Relaxed structures: NaBF4

In NaBF4, every F atom was replaced by H, Cl or Br. Each began in the structure of NaBF4, and the atoms and the lattice relaxed within its symmetry.

NaBH4 (Cmcm), unstable to distortion according to a learned potential, relaxed in r2SCAN (VASP):
{"group": "Cmcm", "cell": {"a": 6.196, "b": 5.758, "c": 6.442}, "sites": [["B", "4c", 0, 0.2014, 0.75], ["H", "8f", 0, 0.3256, 0.5969], ["H", "8g", 0.1599, 0.0779, 0.75], ["Na", "4c", 0, 0.285, 0.25]]}

NaBH4 (Cmcm), unstable to distortion according to a learned potential, relaxed in LDA (CP2K):
{"group": "Cmcm", "cell": {"a": 5.973, "b": 5.81, "c": 6.189}, "sites": [["B", "4c", 0, 0.2128, 0.75], ["H", "8f", 0, 0.3375, 0.592], ["H", "8g", 0.1659, 0.0904, 0.75], ["Na", "4c", 0, 0.2598, 0.25]]}

NaBCl4 (Cmcm), unstable to distortion according to a learned potential, relaxed in r2SCAN (VASP):
{"group": "Cmcm", "cell": {"a": 8.751, "b": 7.278, "c": 8.931}, "sites": [["B", "4c", 0, 0.1481, 0.75], ["Cl", "8f", 0, 0.3004, 0.5825], ["Cl", "8g", 0.1721, 0, 0.25], ["Na", "4c", 0, 0.3423, 0.25]]}

NaBCl4 (Cmcm), unstable to distortion according to a learned potential, relaxed in LDA (CP2K):
{"group": "Cmcm", "cell": {"a": 8.389, "b": 7.147, "c": 8.679}, "sites": [["B", "4c", 0, 0.1457, 0.75], ["Cl", "8f", 0, 0.3008, 0.5793], ["Cl", "8g", 0.178, 0.0044, 0.25], ["Na", "4c", 0, 0.3437, 0.25]]}

NaBBr4 (Cmcm), relaxed in r2SCAN (VASP):
{"group": "Cmcm", "cell": {"a": 9.734, "b": 7.397, "c": 10.095}, "sites": [["B", "4c", 0, 0.1333, 0.75], ["Br", "8f", 0, 0.2956, 0.5875], ["Br", "8g", 0.169, 0.0255, 0.25], ["Na", "4c", 0, 0.3634, 0.25]]}

NaBBr4 (Cmcm), relaxed in LDA (CP2K):
{"group": "Cmcm", "cell": {"a": 9.181, "b": 7.372, "c": 9.501}, "sites": [["B", "4c", 0, 0.1304, 0.75], ["Br", "8f", 0, 0.2941, 0.5793], ["Br", "8g", 0.1775, 0.0275, 0.25], ["Na", "4c", 0, 0.3627, 0.25]]}
